Relaxed structures: Si8CGe7

In Si8CGe7, one Si atom in 24 (site 6 of 6) was replaced by B or Sb. All runs used one cell of 48 atoms, in which the atoms and the lattice relaxed.

Si8CGe7 (Cm), relaxed in r2SCAN:
{"group": "Cm", "cell": {"a": 12.555, "b": 7.599, "c": 9.082, "beta": 133.53}, "sites": [["C", "2a", 0.4162, 0.5, 0.3317], ["Ge", "2a", 0.3188, 0, 0.6592], ["Ge", "2a", 0.3389, 0.5, 0.6612], ["Ge", "2a", 0.4179, 0, 0.3321], ["Ge", "4b", 0.0877, 0.2513, 0.175], ["Ge", "4b", 0.1653, 0.2547, 0.8333], ["Si", "2a", 0.1125, 0, 0.6262], ["Si", "2a", 0.149, 0.5, 0.6616], ["Si", "2a", 0.2333, 0, 0.3351], ["Si", "2a", 0.2545, 0.5, 0.3322], ["Si", "4b", 0.4005, 0.279, 0.1872], ["Si", "4b", 0.4759, 0.2446, 0.8348]]}

Si8CGe7 (Cm), relaxed in HSE06:
{"group": "Cm", "cell": {"a": 12.553, "b": 7.606, "c": 9.078, "beta": 133.52}, "sites": [["C", "2a", 0.0836, 0, 0.6682], ["Ge", "2a", 0.0818, 0.5, 0.6675], ["Ge", "2a", 0.1602, 0, 0.3387], ["Ge", "2a", 0.1819, 0.5, 0.3413], ["Ge", "4b", 0.3348, 0.2444, 0.1668], ["Ge", "4b", 0.412, 0.249, 0.8248], ["Si", "2a", 0.2452, 0, 0.6682], ["Si", "2a", 0.2668, 0.5, 0.665], ["Si", "2a", 0.3504, 0, 0.3383], ["Si", "2a", 0.3882, 0.5, 0.3739], ["Si", "4b", 0.0249, 0.2558, 0.1657], ["Si", "4b", 0.0993, 0.2202, 0.812]]}

B substituting for Si (site 6 of 6) in Si8CGe7 (Cm), 1 in 24, relaxed in r2SCAN:
48
Lattice="-6.2542 0 6.5258 6.2664 0 6.5373 -6.2603 11.3267 -0.0058" pbc="T T T"
Ge 0.006 1.888 1.136
Ge -6.255 9.439 1.13
Si -2.419 5.895 1.22
C -3.126 7.571 2.141
Si 0.799 0 2.247
Ge -3.097 3.781 2.168
Si -5.143 7.563 2.161
B -2.502 0 4.021
Si -2.511 7.567 4.085
Ge -0.373 0 4.286
Si 3.989 0 4.334
Si -2.271 3.719 4.334
Ge 0.104 3.762 4.324
Ge -6.156 7.565 4.318
Ge -0.13 7.573 4.308
Ge -3.071 1.725 5.313
Ge -9.331 9.601 5.308
Si 0.704 1.788 5.436
Si -5.454 1.913 5.446
Si -5.517 5.618 5.446
Ge -3.14 5.604 5.431
Si -5.556 9.539 5.431
Ge 3.087 1.831 5.48
Si 0.743 5.708 5.451
Ge -3.173 9.495 5.474
Ge 0.012 1.85 7.684
Si -2.415 2.068 7.697
Ge -6.258 5.652 7.675
Ge 0.003 5.675 7.681
Si -8.675 9.259 7.691
Ge -6.249 9.476 7.679
Si 3.856 1.642 7.818
Si -2.412 5.431 7.751
Si -2.404 9.685 7.812
Ge -3.126 0 8.71
Si -5.137 3.764 8.692
C -3.12 3.756 8.673
Si 0.842 3.767 8.715
Ge -3.09 7.546 8.699
Si -5.418 7.56 8.709
Si 1.173 0 8.756
C 3.2 0 8.879
Si -2.505 3.76 10.617
Ge -0.124 3.753 10.84
Ge 0.091 0 10.863
Si -2.265 7.608 10.866
Ge -3.134 5.723 11.963
Si -5.448 9.414 11.978

B substituting for Si (site 6 of 6) in Si8CGe7 (Cm), 1 in 24, relaxed in PBEsol:
48
Lattice="-6.2409 0 6.5093 6.2552 0 6.5227 -6.248 11.3029 -0.0067" pbc="T T T"
Ge 0.001 1.883 1.14
Ge -6.247 9.419 1.134
Si -2.418 5.896 1.217
C -3.12 7.561 2.125
Ge -3.08 3.775 2.156
Si -5.122 7.55 2.152
Si 0.802 0 2.255
B -2.518 0 3.993
Si -2.529 7.555 4.062
Ge -0.405 0 4.272
Si 3.997 0 4.319
Si -2.248 3.706 4.321
Ge 0.126 3.752 4.318
Ge -6.122 7.551 4.311
Ge -0.149 7.561 4.295
Ge -3.054 1.71 5.29
Ge -9.302 9.593 5.284
Si 0.695 1.767 5.426
Si -5.438 1.92 5.439
Si -5.51 5.596 5.436
Ge -3.131 5.587 5.413
Si 0.738 5.707 5.443
Si -5.553 9.536 5.42
Ge 3.079 1.819 5.472
Ge -3.169 9.484 5.465
Ge 0.009 1.841 7.675
Si -2.414 2.072 7.673
Si -2.41 5.407 7.733
Ge -6.248 5.637 7.666
Ge 0 5.666 7.672
Si -8.662 9.231 7.667
Ge -6.239 9.462 7.668
Si 3.845 1.624 7.807
Si -2.403 9.679 7.801
C -3.112 3.742 8.641
Ge -3.112 0 8.681
Si 1.187 0 8.737
Si -5.115 3.753 8.668
Si 0.848 3.757 8.697
Si -5.4 7.545 8.69
Ge -3.073 7.528 8.672
C 3.198 0 8.871
Si -2.521 3.748 10.578
Ge 0.109 0 10.843
Ge -0.142 3.742 10.811
Si -2.241 7.597 10.837
Ge -3.124 5.716 11.929
Si -5.431 9.383 11.955

B substituting for Si (site 6 of 6) in Si8CGe7 (Cm), 1 in 24, relaxed in HSE06:
48
Lattice="-6.2545 0 6.5183 6.2689 0 6.5319 -6.2617 11.3366 -0.0068" pbc="T T T"
Ge 0.004 1.886 1.139
Ge -6.258 9.45 1.133
Si -2.421 5.907 1.223
C -3.127 7.579 2.133
Si 0.803 0 2.25
Ge -3.095 3.785 2.168
Si -5.134 7.571 2.152
B -2.512 0 4.014
Si -2.523 7.576 4.074
Ge -0.389 0 4.281
Si 3.999 0 4.332
Si -2.26 3.72 4.334
Ge 0.114 3.765 4.322
Ge -6.148 7.572 4.316
Ge -0.14 7.582 4.305
Ge -3.068 1.723 5.301
Ge -9.329 9.614 5.294
Si 0.702 1.782 5.428
Si -5.452 1.919 5.438
Si -5.518 5.618 5.437
Ge -3.139 5.608 5.422
Si 0.744 5.719 5.443
Si -5.559 9.554 5.421
Ge 3.087 1.829 5.474
Ge -3.175 9.508 5.467
Ge 0.011 1.852 7.681
Si -2.418 2.076 7.691
Si -2.414 5.43 7.748
Ge -6.259 5.658 7.672
Ge 0.003 5.679 7.679
Si -8.679 9.261 7.684
Ge -6.25 9.484 7.674
Si 3.854 1.635 7.817
Si -2.407 9.701 7.81
Ge -3.125 0 8.701
Si 1.185 0 8.745
Si -5.127 3.766 8.678
C -3.12 3.757 8.658
Si 0.848 3.769 8.707
Si -5.414 7.567 8.7
Ge -3.088 7.552 8.693
C 3.199 0 8.867
Si -2.516 3.761 10.599
Ge -0.132 3.754 10.83
Ge 0.1 0 10.855
Si -2.253 7.616 10.859
Ge -3.132 5.729 11.947
Si -5.445 9.418 11.963
